Tetragonal AgZnPO4 from first principles

This crystal was modelled from AgZnAsO4 (I-4) by replacing As by P.

How was it computed?
VASP relaxed the cell in HSE06, with PBE PAW potentials (O, P, Zn, Ag), a 520 eV cutoff, Gaussian smearing of 0.1 eV, 25% exact exchange screened at 0.2 1/Å, and energies, forces and stresses corrected to twice the k-points along each axis by r2SCAN's change. That geometry also served for RPA@r2SCAN (VASP). A copy was also relaxed with r2SCAN (VASP).

Computing times, on virtual CPUs of a shared Intel Xeon server
Method | k-points | One run
HSE06 (VASP) | 3×3×3 | 5.6 min on 4 CPUs
r2SCAN (VASP) | 10×10×10 | 4.7 min on 6 CPUs
RPA@r2SCAN (VASP) | n/a | 55 min on 16 CPUs
One run is the wall time to compute the 7-atom cell from scratch, at fixed geometry with those k-points, plus any analysis of its bands, orbitals and charges, which differs between methods. Semilocal runs correct the energies, forces and stresses of HSE06 (VASP) for a coarse k-mesh, and a single run's time leaves them out. The RPA's time for a cell covers about twenty starts of its program, on the primitive cell and several k-meshes, which count as one run.

The formation energy's elemental references include orthorhombic P. The RPA's numerical error is about 5 meV per atom in a crystal with a clear gap and 15 in one without, or at times three times that, so it doesn't resolve smaller differences. The HSE06 k-mesh is coarse, which can put its gap about 0.05 eV off.

Where are the atoms?
Tetragonal, I-4 (No. 82), with a = 4.894 Å, c = 8.189 Å
O 8g (0.358, 0.286, 0.107)
Zn 2d (1/2, 0, 1/4)
P 2b (0, 0, 1/2)
Ag 2a (0, 0, 0)

Zn has 4 O at 1.95 Å; Ag has 4 O at 2.41 Å; P has 4 O at 1.54 Å.

What is known of its stability?
At 0 K, the machine-learned potential SevenNet-0 finds no imaginary vibration in a supercell of 56 atoms.

What does the calculation predict?
Property | HSE06 | r2SCAN | RPA@r2SCAN
Band gap (eV) | 3.53 | 2.13 | n/a
Formation energy (eV/atom) | −1.774 | −1.814 | −1.773
Volume per atom (Å³) | 14.01 | 13.54 | n/a
Harmonic-mean electron mass (m_e) | n/a | 0.446 | n/a

In HSE06 the gap is indirect; the conduction edge is mainly Ag s and O s. Local-orbital PBEsol in the program SIESTA has no result, as it relaxes the parent to another structure.